Computed properties of Zn2HfPbO6 (R3)

This crystal was modelled from Zn2HfSnO6 (R3; itself made from ZnSnO3 by substitution) by replacing Sn by Pb.

PBEsol: plane-wave DFT (GPAW), gave the structure
PBE0@PBE: hybrid DFT (GPAW), at the PBEsol geometry
SevenNet-0: machine-learned potential, relaxed for itself
rSCAN: meta-GGA DFT (VASP), at the PBEsol geometry

Computing times, on virtual CPUs of a shared server
Method | k-points | One run
PBEsol (GPAW) | 6×6×6 | 2 min on 8 CPUs
rSCAN (VASP) | 6×6×6 | not given
PBE0@PBE (GPAW) | 3×3×3 | 3.8 min on 2 CPUs
SevenNet-0 | n/a | under 1 s on 1 CPU
One run is the wall time to compute the 10-atom cell from scratch, at fixed geometry with those k-points, plus any analysis of its bands, orbitals and charges, which differs between methods.

The PBE0@PBE k-mesh misses a band edge, which was reached by a step of 0.13 eV along the PBEsol bands. Spin-orbit coupling is left out of the properties listed below, though the crystal holds Pb.

Trigonal, R3 (No. 146, hexagonal axes), with a = 5.347 Å, c = 14.341 Å
O 9b (0.2995, 0.0062, 0.0964), 9b (0.0201, 0.6619, 0.2650)
Zn 3a (0, 0, 0.7138), 3a (0, 0, 0.2123)
Pb 3a (0, 0, 0.4960)
Hf 3a (0, 0, 0.9962)

Hf has 6 O at 2.05 to 2.14 Å; Zn has 6 O at 1.99 to 2.35 Å; Pb has 6 O at 2.14 to 2.22 Å.

Band gap (eV): PBEsol gives 1.55, PBE0@PBE gives 4.01, rSCAN gives 1.97
Formation energy (eV/atom): PBEsol gives −1.868, SevenNet-0 gives −1.846
Volume per atom (Å³): PBEsol gives 11.84, SevenNet-0 gives 12.32
Bulk modulus (GPa): SevenNet-0 gives 141
Harmonic-mean electron mass (m_e): rSCAN gives 0.322

In PBEsol the gap is nearly direct; the valence edge is mainly O p and Zn d; the conduction edge is mainly Pb s, O s and O p.

At 0 K, SevenNet-0 finds no imaginary vibration in a supercell of 80 atoms.